Relaxed structures: ZnWO4

In ZnWO4, a fraction x of the Zn atoms was replaced by Mg. Every composition used one cell of 24 atoms with 4 of these sites, and the atoms and the lattice relaxed.

MgZn3W4O16 (C2), relaxed in PBEsol (VASP):
{"group": "C2", "cell": {"a": 9.354, "b": 11.416, "c": 6.762, "beta": 133.22}, "sites": [["Mg", "2b", 0, 0.291, 0.5], ["O", "4c", 0.0162, 0.0716, 0.816], ["O", "4c", 0.0176, 0.5717, 0.8171], ["O", "4c", 0.0526, 0.3128, 0.8476], ["O", "4c", 0.0532, 0.8132, 0.848], ["O", "4c", 0.1956, 0.436, 0.6495], ["O", "4c", 0.1973, 0.9368, 0.6525], ["O", "4c", 0.2333, 0.6777, 0.6839], ["O", "4c", 0.2339, 0.1781, 0.6834], ["W", "2a", 0, 0.2152, 0], ["W", "2a", 0, 0.7148, 0], ["W", "4c", 0.2495, 0.5351, 0.4992], ["Zn", "2b", 0, 0.7869, 0.5], ["Zn", "4c", 0.2493, 0.9631, 0.9997]]}

MgZnW2O8 (P2), relaxed in HSE06 (VASP):
{"group": "P2", "cell": {"a": 4.699, "b": 5.713, "c": 4.929, "beta": 90.65}, "sites": [["Mg", "1b", 0, 0.1708, 0.5], ["O", "2e", 0.244, 0.8764, 0.3528], ["O", "2e", 0.2443, 0.1272, 0.8482], ["O", "2e", 0.2856, 0.6072, 0.8142], ["O", "2e", 0.2857, 0.3942, 0.3139], ["W", "1c", 0.5, 0.3191, 0], ["W", "1d", 0.5, 0.6805, 0.5], ["Zn", "1a", 0, 0.8197, 0]]}

MgZnW2O8 (P2), relaxed in r2SCAN (VASP):
{"group": "P2", "cell": {"a": 4.684, "b": 5.704, "c": 4.937, "beta": 90.51}, "sites": [["Mg", "1b", 0, 0.1685, 0.5], ["O", "2e", 0.2423, 0.8786, 0.3504], ["O", "2e", 0.2427, 0.1246, 0.8467], ["O", "2e", 0.2829, 0.6081, 0.8155], ["O", "2e", 0.2835, 0.3935, 0.3151], ["W", "1c", 0.5, 0.3183, 0], ["W", "1d", 0.5, 0.6813, 0.5], ["Zn", "1a", 0, 0.8222, 0]]}

Mg3ZnW4O16 (C2), relaxed in PBEsol (VASP):
{"group": "C2", "cell": {"a": 9.372, "b": 11.381, "c": 6.77, "beta": 133.26}, "sites": [["Mg", "2b", 0, 0.4598, 0.5], ["Mg", "4c", 0.2488, 0.7905, 0.9986], ["O", "4c", 0.0151, 0.6781, 0.8154], ["O", "4c", 0.0168, 0.1783, 0.8166], ["O", "4c", 0.0543, 0.4362, 0.8501], ["O", "4c", 0.0544, 0.936, 0.8504], ["O", "4c", 0.1955, 0.3137, 0.6501], ["O", "4c", 0.1972, 0.8129, 0.6519], ["O", "4c", 0.2331, 0.0714, 0.684], ["O", "4c", 0.2339, 0.5713, 0.6836], ["W", "2a", 0, 0.0353, 0], ["W", "2a", 0, 0.5346, 0], ["W", "4c", 0.2492, 0.2151, 0.4994], ["Zn", "2b", 0, 0.9634, 0.5]]}

Mg3ZnW4O16 (C2), relaxed in r2SCAN (VASP):
{"group": "C2", "cell": {"a": 9.364, "b": 11.388, "c": 6.772, "beta": 133.2}, "sites": [["Mg", "2a", 0, 0.7094, 0], ["Mg", "4c", 0.2491, 0.0406, 0.4993], ["O", "4c", 0.0152, 0.9287, 0.3148], ["O", "4c", 0.0166, 0.4286, 0.3155], ["O", "4c", 0.0536, 0.6862, 0.349], ["O", "4c", 0.0542, 0.1856, 0.3503], ["O", "4c", 0.196, 0.5638, 0.1507], ["O", "4c", 0.1983, 0.0628, 0.1537], ["O", "4c", 0.2337, 0.3212, 0.1852], ["O", "4c", 0.234, 0.8206, 0.1841], ["W", "2b", 0, 0.2846, 0.5], ["W", "2b", 0, 0.784, 0.5], ["W", "4c", 0.2495, 0.4658, 0.9994], ["Zn", "2a", 0, 0.214, 0]]}
